Relaxed structures: Si2GeSn

Biaxial strain was applied to Si2GeSn in the (001) plane. Positive strain is tensile. Indices refer to the conventional cell of the ordered crystal (Pmm2). On the tetragonal axes of the simpler crystal in which Si and Ge aren't told apart, (001) is of the type {001}. The atoms and the rest of the lattice relaxed, so that the only stress is the imposed one.

Si2GeSn (Pmm2), relaxed in LDA (GPAW):
{"group": "Pmm2", "cell": {"a": 4.023, "b": 4.049, "c": 5.737}, "sites": [["Ge", "1a", 0, 0, 0.4759], ["Si", "1b", 0, 0.5, 0.2457], ["Si", "1d", 0.5, 0.5, 0.0234], ["Sn", "1c", 0.5, 0, 0.755]]}

Si2GeSn (Pmm2), +1% biaxial strain in the (001) plane, relaxed in LDA (GPAW):
{"group": "Pmm2", "cell": {"a": 4.064, "b": 4.089, "c": 5.687}, "sites": [["Ge", "1a", 0, 0, 0.4759], ["Si", "1b", 0, 0.5, 0.2456], ["Si", "1d", 0.5, 0.5, 0.0234], ["Sn", "1c", 0.5, 0, 0.7551]]}

Si2GeSn (Pmm2), +2% biaxial strain in the (001) plane, relaxed in LDA (GPAW):
{"group": "Pmm2", "cell": {"a": 4.104, "b": 4.13, "c": 5.635}, "sites": [["Ge", "1a", 0, 0, 0.4758], ["Si", "1b", 0, 0.5, 0.2456], ["Si", "1d", 0.5, 0.5, 0.0234], ["Sn", "1c", 0.5, 0, 0.7552]]}

Si2GeSn (Pmm2), +3% biaxial strain in the (001) plane, relaxed in LDA (GPAW):
{"group": "Pmm2", "cell": {"a": 4.144, "b": 4.17, "c": 5.583}, "sites": [["Ge", "1a", 0, 0, 0.4757], ["Si", "1b", 0, 0.5, 0.2455], ["Si", "1d", 0.5, 0.5, 0.0235], ["Sn", "1c", 0.5, 0, 0.7553]]}

Si2GeSn (Pmm2), +3% biaxial strain in the (001) plane, other dimensions held, relaxed in LDA (GPAW):
{"group": "Pmm2", "cell": {"a": 4.144, "b": 4.17, "c": 5.737}, "sites": [["Ge", "1a", 0, 0, 0.4766], ["Si", "1b", 0, 0.5, 0.2456], ["Si", "1d", 0.5, 0.5, 0.0228], ["Sn", "1c", 0.5, 0, 0.7551]]}
